Relaxed structures: In2AsBi

In In2AsBi, every As atom was replaced by P or Sb. Each began in the structure of In2AsBi, and the atoms and the lattice relaxed within its symmetry.

In2AsBi (I-42d), relaxed in GAM (VASP):
{"group": "I-42d", "cell": {"a": 6.685, "c": 13.226}, "sites": [["As", "4b", 0, 0, 0.5], ["Bi", "4a", 0, 0, 0], ["In", "8d", 0.2166, 0.75, 0.625]]}

In2AsBi (I-42d), relaxed in r2SCAN+SOC (our DFT code):
{"group": "I-42d", "cell": {"a": 6.448, "c": 12.785}, "sites": [["As", "4b", 0, 0, 0.5], ["Bi", "4a", 0, 0, 0], ["In", "8d", 0.2181, 0.75, 0.625]]}

In2SbBi (I-42d), relaxed in GAM (VASP):
{"group": "I-42d", "cell": {"a": 6.907, "c": 13.785}, "sites": [["Bi", "4a", 0, 0, 0], ["In", "8d", 0.2383, 0.75, 0.625], ["Sb", "4b", 0, 0, 0.5]]}

In2SbBi (I-42d), relaxed in r2SCAN+SOC (our DFT code):
{"group": "I-42d", "cell": {"a": 6.666, "c": 13.322}, "sites": [["Bi", "4a", 0, 0, 0], ["In", "8d", 0.2408, 0.75, 0.625], ["Sb", "4b", 0, 0, 0.5]]}

In2PBi (I-42d), held on the lattice of In2AsBi, relaxed in r2SCAN (our DFT code):
{"group": "I-42d", "cell": {"a": 6.443, "c": 12.769}, "sites": [["Bi", "4a", 0, 0, 0], ["In", "8d", 0.2078, 0.75, 0.625], ["P", "4b", 0, 0, 0.5]]}

In2PBi (I-42d), held on the lattice of In2AsBi, relaxed in PBEsol (our DFT code):
{"group": "I-42d", "cell": {"a": 6.415, "c": 12.701}, "sites": [["Bi", "4a", 0, 0, 0], ["In", "8d", 0.207, 0.75, 0.625], ["P", "4b", 0, 0, 0.5]]}

In2PBi (I-42d), held on the lattice of In2AsBi, relaxed in r2SCAN+SOC (our DFT code):
{"group": "I-42d", "cell": {"a": 6.448, "c": 12.785}, "sites": [["Bi", "4a", 0, 0, 0], ["In", "8d", 0.2073, 0.75, 0.625], ["P", "4b", 0, 0, 0.5]]}

In2PBi (I-42d), held on the lattice of In2AsBi, relaxed in HSE06 (our DFT code):
{"group": "I-42d", "cell": {"a": 6.437, "c": 12.761}, "sites": [["Bi", "4a", 0, 0, 0], ["In", "8d", 0.2083, 0.75, 0.625], ["P", "4b", 0, 0, 0.5]]}
